Relaxed structures: YCu4Al2

In YCu4Al2, one Cu atom in 16 was replaced by Ni or Au. All runs used one cell of 28 atoms, in which the atoms and the lattice relaxed.

YCu4Al2 (I4/mmm), relaxed in PBEsol:
{"group": "I4/mmm", "cell": {"a": 6.324, "c": 5.079}, "sites": [["Al", "4d", 0, 0.5, 0.25], ["Cu", "8h", 0.1906, 0.1906, 0.5], ["Y", "2a", 0, 0, 0]]}

YCu4Al2 (I4/mmm), relaxed in HSE06:
{"group": "I4/mmm", "cell": {"a": 6.41, "c": 5.142}, "sites": [["Al", "4d", 0, 0.5, 0.25], ["Cu", "8h", 0.1905, 0.1905, 0.5], ["Y", "2a", 0, 0, 0]]}

Ni substituting for Cu in YCu4Al2 (I4/mmm), 1 in 16, relaxed in r2SCAN:
{"group": "Imm2", "cell": {"a": 8.939, "b": 10.211, "c": 8.994}, "sites": [["Al", "8e", 0.2453, 0.1243, 0.7496], ["Al", "8e", 0.2492, 0.1251, 0.2501], ["Cu", "2a", 0, 0, 0.3057], ["Cu", "2b", 0, 0.5, 0.3086], ["Cu", "2b", 0, 0.5, 0.6916], ["Cu", "4c", 0.1871, 0, 0.5005], ["Cu", "4c", 0.189, 0.5, 0.5004], ["Cu", "4d", 0, 0.2515, 0.8092], ["Cu", "4d", 0, 0.2517, 0.1908], ["Cu", "8e", 0.1897, 0.2499, 0.0002], ["Ni", "2a", 0, 0, 0.6971], ["Y", "2a", 0, 0, 0.9943], ["Y", "2b", 0, 0.5, 0.9999], ["Y", "4d", 0, 0.2488, 0.5009]]}

Ni substituting for Cu in YCu4Al2 (I4/mmm), 1 in 16, relaxed in PBEsol:
{"group": "Imm2", "cell": {"a": 8.901, "b": 10.151, "c": 8.956}, "sites": [["Al", "8e", 0.2453, 0.1243, 0.7496], ["Al", "8e", 0.2491, 0.1251, 0.2501], ["Cu", "2a", 0, 0, 0.3052], ["Cu", "2b", 0, 0.5, 0.3082], ["Cu", "2b", 0, 0.5, 0.692], ["Cu", "4c", 0.1875, 0, 0.5005], ["Cu", "4c", 0.1894, 0.5, 0.5003], ["Cu", "4d", 0, 0.2516, 0.8088], ["Cu", "4d", 0, 0.2518, 0.1913], ["Cu", "8e", 0.1901, 0.2499, 0.0002], ["Ni", "2a", 0, 0, 0.6974], ["Y", "2a", 0, 0, 0.9943], ["Y", "2b", 0, 0.5, 0.9999], ["Y", "4d", 0, 0.2488, 0.5009]]}

Ni substituting for Cu in YCu4Al2 (I4/mmm), 1 in 16, relaxed in HSE06:
{"group": "Imm2", "cell": {"a": 9.011, "b": 10.275, "c": 9.081}, "sites": [["Al", "8e", 0.2436, 0.1241, 0.7492], ["Al", "8e", 0.2492, 0.1251, 0.2501], ["Cu", "2a", 0, 0, 0.3041], ["Cu", "2b", 0, 0.5, 0.3077], ["Cu", "2b", 0, 0.5, 0.6921], ["Cu", "4c", 0.1868, 0, 0.5006], ["Cu", "4c", 0.1892, 0.5, 0.5001], ["Cu", "4d", 0, 0.2519, 0.8091], ["Cu", "4d", 0, 0.2519, 0.1915], ["Cu", "8e", 0.1899, 0.2499, 0.0004], ["Ni", "2a", 0, 0, 0.6996], ["Y", "2a", 0, 0, 0.9925], ["Y", "2b", 0, 0.5, 0.9995], ["Y", "4d", 0, 0.2485, 0.5017]]}

Au substituting for Cu in YCu4Al2 (I4/mmm), 1 in 16, relaxed in r2SCAN:
{"group": "Imm2", "cell": {"a": 9.072, "b": 10.249, "c": 9.001}, "sites": [["Al", "8e", 0.244, 0.3741, 0.2514], ["Al", "8e", 0.2496, 0.375, 0.749], ["Au", "2a", 0, 0, 0.6917], ["Cu", "2a", 0, 0, 0.3132], ["Cu", "2b", 0, 0.5, 0.3113], ["Cu", "2b", 0, 0.5, 0.6893], ["Cu", "4c", 0.1908, 0.5, 0.5009], ["Cu", "4c", 0.199, 0, 0.4932], ["Cu", "4d", 0, 0.2497, 0.1886], ["Cu", "4d", 0, 0.2554, 0.8116], ["Cu", "8e", 0.1907, 0.2492, 0.9995], ["Y", "2a", 0, 0, 0.0076], ["Y", "2b", 0, 0.5, 0.0002], ["Y", "4d", 0, 0.2517, 0.4992]]}

Au substituting for Cu in YCu4Al2 (I4/mmm), 1 in 16, relaxed in PBEsol:
{"group": "Imm2", "cell": {"a": 9.035, "b": 10.187, "c": 8.96}, "sites": [["Al", "8e", 0.244, 0.3741, 0.2514], ["Al", "8e", 0.2495, 0.375, 0.749], ["Au", "2a", 0, 0, 0.6916], ["Cu", "2a", 0, 0, 0.3132], ["Cu", "2b", 0, 0.5, 0.311], ["Cu", "2b", 0, 0.5, 0.6895], ["Cu", "4c", 0.1912, 0.5, 0.5008], ["Cu", "4c", 0.1995, 0, 0.4934], ["Cu", "4d", 0, 0.2495, 0.1889], ["Cu", "4d", 0, 0.255, 0.8112], ["Cu", "8e", 0.1911, 0.2492, 0.9996], ["Y", "2a", 0, 0, 0.0076], ["Y", "2b", 0, 0.5, 0.0002], ["Y", "4d", 0, 0.2516, 0.4993]]}

Au substituting for Cu in YCu4Al2 (I4/mmm), 1 in 16, relaxed in HSE06:
{"group": "Imm2", "cell": {"a": 9.143, "b": 10.311, "c": 9.086}, "sites": [["Al", "8e", 0.2451, 0.3742, 0.2513], ["Al", "8e", 0.2495, 0.3751, 0.7492], ["Au", "2a", 0, 0, 0.692], ["Cu", "2a", 0, 0, 0.3124], ["Cu", "2b", 0, 0.5, 0.3104], ["Cu", "2b", 0, 0.5, 0.6895], ["Cu", "4c", 0.1908, 0.5, 0.5006], ["Cu", "4c", 0.1984, 0, 0.4934], ["Cu", "4d", 0, 0.2499, 0.1891], ["Cu", "4d", 0, 0.2545, 0.8113], ["Cu", "8e", 0.1909, 0.2492, 0.9998], ["Y", "2a", 0, 0, 0.0068], ["Y", "2b", 0, 0.5, 0.9997], ["Y", "4d", 0, 0.2514, 0.4997]]}
